Relaxed structures: CrPt3

In CrPt3, one Pt atom in 24 was replaced by Cu, Zn or Ir. All runs used one cell of 32 atoms, in which the atoms and the lattice relaxed.

Cu substituting for Pt in CrPt3 (Pm-3m), 1 in 24, spin-polarized, relaxed in r2SCAN:
{"group": "P4/mmm", "cell": {"a": 7.781, "c": 7.754}, "sites": [["Cr", "4j", 0.2498, 0.2498, 0], ["Cr", "4k", 0.2488, 0.2488, 0.5], ["Cu", "1a", 0, 0, 0], ["Pt", "1b", 0, 0, 0.5], ["Pt", "1c", 0.5, 0.5, 0], ["Pt", "1d", 0.5, 0.5, 0.5], ["Pt", "2e", 0, 0.5, 0.5], ["Pt", "2f", 0, 0.5, 0], ["Pt", "8s", 0, 0.2469, 0.2443], ["Pt", "8t", 0.2489, 0.5, 0.2499]]}

Cu substituting for Pt in CrPt3 (Pm-3m), 1 in 24, spin-polarized, relaxed in PBEsol:
{"group": "P4/mmm", "cell": {"a": 7.714, "c": 7.694}, "sites": [["Cr", "4j", 0.2508, 0.2508, 0], ["Cr", "4k", 0.2488, 0.2488, 0.5], ["Cu", "1a", 0, 0, 0], ["Pt", "1b", 0, 0, 0.5], ["Pt", "1c", 0.5, 0.5, 0], ["Pt", "1d", 0.5, 0.5, 0.5], ["Pt", "2e", 0, 0.5, 0.5], ["Pt", "2f", 0, 0.5, 0], ["Pt", "8s", 0, 0.2471, 0.2443], ["Pt", "8t", 0.2489, 0.5, 0.2504]]}

Cu substituting for Pt in CrPt3 (Pm-3m), 1 in 24, spin-polarized, relaxed in HSE06:
{"group": "P4/mmm", "cell": {"a": 7.805, "c": 7.761}, "sites": [["Cr", "4j", 0.2483, 0.2483, 0], ["Cr", "4k", 0.2493, 0.2493, 0.5], ["Cu", "1a", 0, 0, 0], ["Pt", "1b", 0, 0, 0.5], ["Pt", "1c", 0.5, 0.5, 0], ["Pt", "1d", 0.5, 0.5, 0.5], ["Pt", "2e", 0, 0.5, 0.5], ["Pt", "2f", 0, 0.5, 0], ["Pt", "8s", 0, 0.2468, 0.2422], ["Pt", "8t", 0.2486, 0.5, 0.2467]]}

Zn substituting for Pt in CrPt3 (Pm-3m), 1 in 24, spin-polarized, relaxed in r2SCAN:
{"group": "P4/mmm", "cell": {"a": 7.794, "c": 7.755}, "sites": [["Cr", "4j", 0.2525, 0.2525, 0], ["Cr", "4k", 0.2484, 0.2484, 0.5], ["Pt", "1b", 0, 0, 0.5], ["Pt", "1c", 0.5, 0.5, 0], ["Pt", "1d", 0.5, 0.5, 0.5], ["Pt", "2e", 0, 0.5, 0.5], ["Pt", "2f", 0, 0.5, 0], ["Pt", "8s", 0, 0.2471, 0.2434], ["Pt", "8t", 0.2487, 0.5, 0.2504], ["Zn", "1a", 0, 0, 0]]}

Zn substituting for Pt in CrPt3 (Pm-3m), 1 in 24, spin-polarized, relaxed in PBEsol:
{"group": "P4/mmm", "cell": {"a": 7.729, "c": 7.694}, "sites": [["Cr", "4j", 0.2536, 0.2536, 0], ["Cr", "4k", 0.2485, 0.2485, 0.5], ["Pt", "1b", 0, 0, 0.5], ["Pt", "1c", 0.5, 0.5, 0], ["Pt", "1d", 0.5, 0.5, 0.5], ["Pt", "2e", 0, 0.5, 0.5], ["Pt", "2f", 0, 0.5, 0], ["Pt", "8s", 0, 0.2474, 0.2437], ["Pt", "8t", 0.2488, 0.5, 0.2508], ["Zn", "1a", 0, 0, 0]]}

Zn substituting for Pt in CrPt3 (Pm-3m), 1 in 24, spin-polarized, relaxed in HSE06:
{"group": "P4/mmm", "cell": {"a": 7.818, "c": 7.758}, "sites": [["Cr", "4j", 0.2514, 0.2514, 0], ["Cr", "4k", 0.2489, 0.2489, 0.5], ["Pt", "1b", 0, 0, 0.5], ["Pt", "1c", 0.5, 0.5, 0], ["Pt", "1d", 0.5, 0.5, 0.5], ["Pt", "2e", 0, 0.5, 0.5], ["Pt", "2f", 0, 0.5, 0], ["Pt", "8s", 0, 0.247, 0.2411], ["Pt", "8t", 0.2483, 0.5, 0.2473], ["Zn", "1a", 0, 0, 0]]}

Ir substituting for Pt in CrPt3 (Pm-3m), 1 in 24, spin-polarized, relaxed in r2SCAN (doubtful):
{"group": "P4/mmm", "cell": {"a": 7.777, "c": 7.787}, "sites": [["Cr", "4j", 0.2475, 0.2475, 0], ["Cr", "4k", 0.2495, 0.2495, 0.5], ["Ir", "1a", 0, 0, 0], ["Pt", "1b", 0, 0, 0.5], ["Pt", "1c", 0.5, 0.5, 0], ["Pt", "1d", 0.5, 0.5, 0.5], ["Pt", "2e", 0, 0.5, 0.5], ["Pt", "2f", 0, 0.5, 0], ["Pt", "8s", 0, 0.2489, 0.2474], ["Pt", "8t", 0.2497, 0.5, 0.2496]]}

Ir substituting for Pt in CrPt3 (Pm-3m), 1 in 24, spin-polarized, relaxed in PBEsol:
{"group": "P4/mmm", "cell": {"a": 7.714, "c": 7.723}, "sites": [["Cr", "4j", 0.2473, 0.2473, 0], ["Cr", "4k", 0.2498, 0.2498, 0.5], ["Ir", "1a", 0, 0, 0], ["Pt", "1b", 0, 0, 0.5], ["Pt", "1c", 0.5, 0.5, 0], ["Pt", "1d", 0.5, 0.5, 0.5], ["Pt", "2e", 0, 0.5, 0.5], ["Pt", "2f", 0, 0.5, 0], ["Pt", "8s", 0, 0.249, 0.2478], ["Pt", "8t", 0.2498, 0.5, 0.2497]]}
